WCrO6 (P21)

This crystal was modelled from WMoO6 (P21; itself made from WO3 by substitution) by replacing Mo by Cr.

Method
Structure relaxed by PBEsol in the program VASP. Relaxed separately: the machine-learned potential PET-OMat-S and r2SCAN (VASP).

Computing times, on virtual CPUs of a shared server
Method | k-points | One run
PBEsol (VASP) | 7×4×4 | 4.3 min on 4 CPUs
r2SCAN (VASP) | 7×4×4 | 5.2 min on 6 CPUs
PET-OMat-S | n/a | under 1 s on 1 CPU
One run is the wall time to compute the 16-atom cell from scratch, at fixed geometry with those k-points, plus any analysis of its bands, orbitals and charges, which differs between methods.

A machine-learned potential finds that this structure, once disturbed, distorts and gains at least 13 meV per atom. The properties listed below are for a state with no moment on Cr. Spin-orbit coupling is left out of the properties listed below, though the crystal holds W.

Structure
The crystal is monoclinic (P21). Its primitive cell in extended XYZ format, in Å:
16
Lattice="3.9211 0 0.001 0 7.5271 0 -0.0004 0 7.0208" pbc="T T T"
O 2.039 5.535 0.01
O 2.024 5.757 3.525
O 1.897 1.993 3.497
O 1.882 1.771 7.012
O 0.096 3.765 3.152
O 3.825 0.001 3.87
O 0.078 5.921 1.85
O 0.019 3.668 0.292
O 3.856 1.543 1.859
O 0.065 5.306 5.163
O 3.843 2.157 5.171
O 3.902 7.431 6.73
Cr 0.324 2.215 3.441
Cr 3.597 5.978 3.581
W 0.257 5.47 0.035
W 3.663 1.706 6.986

Properties
Band gap (eV): PBEsol gives 1.19, r2SCAN gives 1.39
Formation energy (eV/atom): PBEsol gives −1.874, r2SCAN gives −1.836
Volume per atom (Å³): PBEsol gives 12.95, PET-OMat-S gives 13.45, r2SCAN gives 13.02
Bulk modulus (GPa): PET-OMat-S gives 80

In PBEsol the gap is indirect; the valence edge is mainly O p; the conduction edge is mainly Cr d and W d.

Stability
At 0 K, PET-OMat-S finds it unstable, with imaginary vibration in a supercell of 32 atoms (down to 99i cm⁻¹).